Relaxed structures: Ti4RuNi3Si4

In Ti4RuNi3Si4, one Si atom in 8 (site 4 of 4) was replaced by Sb or Bi. All runs used one cell of 24 atoms, in which the atoms and the lattice relaxed.

Ti4RuNi3Si4 (Pm), relaxed in PBEsol:
{"group": "Pm", "cell": {"a": 6.153, "b": 3.648, "c": 7.041, "beta": 90.01}, "sites": [["Ni", "1a", 0.644, 0, 0.9406], ["Ni", "1b", 0.3602, 0.5, 0.0614], ["Ni", "1b", 0.8482, 0.5, 0.4358], ["Ru", "1a", 0.1429, 0, 0.5645], ["Si", "1a", 0.2736, 0, 0.8867], ["Si", "1a", 0.762, 0, 0.6235], ["Si", "1b", 0.2346, 0.5, 0.3702], ["Si", "1b", 0.7327, 0.5, 0.1196], ["Ti", "1a", 0.0209, 0, 0.1825], ["Ti", "1a", 0.5271, 0, 0.3165], ["Ti", "1b", 0.4728, 0.5, 0.6797], ["Ti", "1b", 0.9811, 0.5, 0.8189]]}

Ti4RuNi3Si4 (Pm), relaxed in r2SCAN+rVV10:
{"group": "Pm", "cell": {"a": 6.173, "b": 3.661, "c": 7.039, "beta": 90.05}, "sites": [["Ni", "1a", 0.3607, 0, 0.938], ["Ni", "1a", 0.848, 0, 0.5648], ["Ni", "1b", 0.6429, 0.5, 0.0601], ["Ru", "1b", 0.1424, 0.5, 0.4351], ["Si", "1a", 0.2339, 0, 0.6285], ["Si", "1a", 0.7325, 0, 0.8815], ["Si", "1b", 0.2741, 0.5, 0.1123], ["Si", "1b", 0.7627, 0.5, 0.3776], ["Ti", "1a", 0.4741, 0, 0.3186], ["Ti", "1a", 0.9825, 0, 0.1818], ["Ti", "1b", 0.0197, 0.5, 0.8172], ["Ti", "1b", 0.5264, 0.5, 0.6844]]}

Ti4RuNi3Si4 (Pm), relaxed in HSE06:
{"group": "Pm", "cell": {"a": 6.182, "b": 3.645, "c": 7.044, "beta": 90.04}, "sites": [["Ni", "1a", 0.3607, 0, 0.9372], ["Ni", "1a", 0.8496, 0, 0.5657], ["Ni", "1b", 0.6418, 0.5, 0.0603], ["Ru", "1b", 0.1414, 0.5, 0.4343], ["Si", "1a", 0.2348, 0, 0.6273], ["Si", "1a", 0.7326, 0, 0.882], ["Si", "1b", 0.2736, 0.5, 0.1123], ["Si", "1b", 0.7628, 0.5, 0.378], ["Ti", "1a", 0.4734, 0, 0.3193], ["Ti", "1a", 0.9827, 0, 0.1828], ["Ti", "1b", 0.0199, 0.5, 0.8168], ["Ti", "1b", 0.5267, 0.5, 0.6841]]}

Sb substituting for Si (site 4 of 4) in Ti4RuNi3Si4 (Pm), 1 in 8, relaxed in r2SCAN:
24
Lattice="-6.243 3.7331 -0.0178 6.243 3.7331 0.0178 -0.0205 -3.7331 -7.0896" pbc="T T T"
Ni 2.245 -1.982 -6.591
Ni 2.245 1.982 -6.591
Si -1.727 -1.869 -6.286
Si -1.727 1.869 -6.286
Ti 0.09 3.733 -5.793
Ti -0.007 0 -5.668
Ti -3.001 0 -4.861
Ti 3.29 0 -4.788
Si -4.767 1.876 -4.41
Si 1.476 1.857 -4.392
Ru -0.887 1.877 -4.014
Ru 5.356 1.856 -3.996
Ni 0.901 3.733 -3.197
Ni 0.922 0 -3.093
Si -1.514 0 -2.716
Si -1.433 3.733 -2.636
Ti 2.991 1.782 -2.264
Ti -3.252 1.951 -2.282
Ti -0.19 1.755 -1.331
Ti -0.19 5.711 -1.331
Si -4.577 3.733 -0.865
Sb 1.631 3.733 -0.815
Ni -2.235 3.733 -0.441
Ni 4.115 3.733 -0.428

Sb substituting for Si (site 4 of 4) in Ti4RuNi3Si4 (Pm), 1 in 8, relaxed in PBEsol:
24
Lattice="-6.1992 3.7122 -0.0154 6.1992 3.7122 0.0154 -0.0176 -3.7122 -7.0747" pbc="T T T"
Ni 2.225 -1.968 -6.584
Ni 2.225 1.968 -6.584
Si -1.705 -1.858 -6.266
Si -1.705 1.858 -6.266
Ti 0.102 3.712 -5.79
Ti 0.01 0 -5.665
Ti -2.971 0 -4.843
Ti 3.276 0 -4.775
Si 1.471 1.846 -4.392
Si -4.728 1.866 -4.407
Ru 5.313 1.843 -3.983
Ru -0.886 1.869 -3.999
Ni 0.898 3.712 -3.194
Ni 0.918 0 -3.093
Si -1.509 0 -2.7
Si -1.426 3.712 -2.616
Ti 2.963 1.778 -2.263
Ti -3.236 1.934 -2.279
Ti -0.191 1.746 -1.324
Ti -0.191 5.678 -1.324
Si -4.546 3.712 -0.872
Sb 1.614 3.712 -0.822
Ni -2.217 3.712 -0.433
Ni 4.082 3.712 -0.423

Sb substituting for Si (site 4 of 4) in Ti4RuNi3Si4 (Pm), 1 in 8, relaxed in r2SCAN+rVV10:
24
Lattice="-6.2275 3.7225 -0.018 6.2275 3.7225 0.018 -0.0207 -3.7225 -7.0753" pbc="T T T"
Ni 2.24 -1.975 -6.578
Ni 2.24 1.975 -6.578
Si -1.721 -1.863 -6.274
Si -1.721 1.863 -6.274
Ti 0.089 3.722 -5.78
Ti -0.003 0 -5.659
Ti -2.992 0 -4.85
Ti 3.281 0 -4.781
Si -4.753 1.871 -4.402
Si 1.475 1.851 -4.384
Ru -0.885 1.87 -4.007
Ru 5.343 1.852 -3.989
Ni 0.899 3.722 -3.19
Ni 0.92 0 -3.086
Si -1.515 0 -2.707
Si -1.429 3.722 -2.63
Ti 2.983 1.779 -2.258
Ti -3.245 1.943 -2.276
Ti -0.19 1.749 -1.328
Ti -0.19 5.695 -1.328
Si -4.567 3.722 -0.863
Sb 1.624 3.722 -0.814
Ni -2.231 3.722 -0.441
Ni 4.101 3.722 -0.424

Sb substituting for Si (site 4 of 4) in Ti4RuNi3Si4 (Pm), 1 in 8, relaxed in HSE06:
24
Lattice="-6.2337 3.7151 -0.0183 6.2337 3.7151 0.0183 -0.0211 -3.7151 -7.0676" pbc="T T T"
Ni 2.242 -1.971 -6.57
Ni 2.242 1.971 -6.57
Si -1.723 -1.865 -6.269
Si -1.723 1.865 -6.269
Ti 0.085 3.715 -5.759
Ti -0.013 0 -5.636
Ti -2.993 0 -4.854
Ti 3.284 0 -4.77
Si 1.479 1.847 -4.372
Si -4.755 1.868 -4.391
Ru 5.359 1.846 -3.987
Ru -0.875 1.869 -4.006
Ni 0.896 3.715 -3.176
Ni 0.904 0 -3.077
Si -1.516 0 -2.715
Si -1.442 3.715 -2.639
Ti 2.988 1.772 -2.257
Ti -3.246 1.944 -2.275
Ti -0.189 1.756 -1.337
Ti -0.189 5.674 -1.337
Si -4.578 3.715 -0.861
Sb 1.631 3.715 -0.807
Ni -2.226 3.715 -0.444
Ni 4.104 3.715 -0.434

Bi substituting for Si (site 4 of 4) in Ti4RuNi3Si4 (Pm), 1 in 8, relaxed in r2SCAN:
24
Lattice="-6.2631 3.7583 -0.0249 6.2631 3.7583 0.0249 -0.0285 -3.7583 -7.1027" pbc="T T T"
Ni 2.257 -2.045 -6.575
Ni 2.257 2.045 -6.575
Si -1.742 -1.883 -6.3
Si -1.742 1.883 -6.3
Ti 0.082 3.758 -5.799
Ti -0.058 0 -5.627
Ti -3.027 0 -4.879
Ti 3.301 0 -4.786
Si -4.783 1.892 -4.417
Si 1.48 1.866 -4.392
Ru -0.891 1.892 -4.026
Ru 5.372 1.866 -4.001
Ni 0.884 3.758 -3.244
Ni 0.916 0 -3.102
Si -1.537 0 -2.745
Si -1.43 3.758 -2.644
Ti 3.013 1.773 -2.272
Ti -3.25 1.985 -2.297
Ti -0.209 1.736 -1.351
Ti -0.209 5.781 -1.351
Si -4.594 3.758 -0.88
Bi 1.616 3.758 -0.793
Ni -2.23 3.758 -0.448
Ni 4.181 3.758 -0.426

Bi substituting for Si (site 4 of 4) in Ti4RuNi3Si4 (Pm), 1 in 8, relaxed in PBEsol:
24
Lattice="-6.2173 3.7372 -0.0227 6.2173 3.7372 0.0227 -0.0258 -3.7372 -7.0883" pbc="T T T"
Ni 2.236 -2.029 -6.571
Ni 2.236 2.029 -6.571
Si -1.718 -1.871 -6.28
Si -1.718 1.871 -6.28
Ti 0.095 3.737 -5.798
Ti -0.039 0 -5.623
Ti -2.996 0 -4.863
Ti 3.286 0 -4.774
Si -4.743 1.882 -4.415
Si 1.474 1.855 -4.392
Ru -0.89 1.885 -4.01
Ru 5.327 1.853 -3.988
Ni 0.883 3.737 -3.241
Ni 0.914 0 -3.102
Si -1.531 0 -2.731
Si -1.423 3.737 -2.624
Ti 2.984 1.769 -2.272
Ti -3.234 1.968 -2.294
Ti -0.21 1.725 -1.343
Ti -0.21 5.75 -1.343
Si -4.559 3.737 -0.887
Bi 1.597 3.737 -0.8
Ni -2.212 3.737 -0.438
Ni 4.141 3.737 -0.422

Bi substituting for Si (site 4 of 4) in Ti4RuNi3Si4 (Pm), 1 in 8, relaxed in r2SCAN+rVV10:
24
Lattice="-6.2462 3.7472 -0.0248 6.2462 3.7472 0.0248 -0.0284 -3.7472 -7.0883" pbc="T T T"
Ni 2.25 -2.036 -6.563
Ni 2.25 2.036 -6.563
Si -1.736 -1.877 -6.288
Si -1.736 1.877 -6.288
Ti 0.083 3.747 -5.788
Ti -0.051 0 -5.62
Ti -3.017 0 -4.868
Ti 3.291 0 -4.779
Si -4.768 1.888 -4.409
Si 1.478 1.86 -4.384
Ru -0.889 1.886 -4.018
Ru 5.357 1.861 -3.993
Ni 0.884 3.747 -3.237
Ni 0.914 0 -3.095
Si -1.537 0 -2.736
Si -1.426 3.747 -2.637
Ti 3.004 1.77 -2.267
Ti -3.242 1.977 -2.291
Ti -0.208 1.73 -1.347
Ti -0.208 5.764 -1.347
Si -4.582 3.747 -0.878
Bi 1.61 3.747 -0.793
Ni -2.226 3.747 -0.446
Ni 4.165 3.747 -0.424

Bi substituting for Si (site 4 of 4) in Ti4RuNi3Si4 (Pm), 1 in 8, relaxed in HSE06:
24
Lattice="-6.2511 3.7453 -0.0264 6.2511 3.7453 0.0264 -0.0303 -3.7453 -7.0742" pbc="T T T"
Ni 2.25 -2.039 -6.549
Ni 2.25 2.039 -6.549
Si -1.741 -1.882 -6.278
Si -1.741 1.882 -6.278
Ti 0.071 3.745 -5.752
Ti -0.071 0 -5.589
Ti -3.015 0 -4.867
Ti 3.288 0 -4.766
Si -4.769 1.886 -4.393
Si 1.482 1.859 -4.367
Ru -0.877 1.884 -4.014
Ru 5.374 1.862 -3.988
Ni 0.88 3.745 -3.216
Ni 0.895 0 -3.084
Si -1.542 0 -2.738
Si -1.438 3.745 -2.653
Ti 3.012 1.764 -2.262
Ti -3.239 1.982 -2.288
Ti -0.207 1.746 -1.36
Ti -0.207 5.744 -1.36
Si -4.597 3.745 -0.878
Bi 1.621 3.745 -0.78
Ni -2.216 3.745 -0.452
Ni 4.172 3.745 -0.43
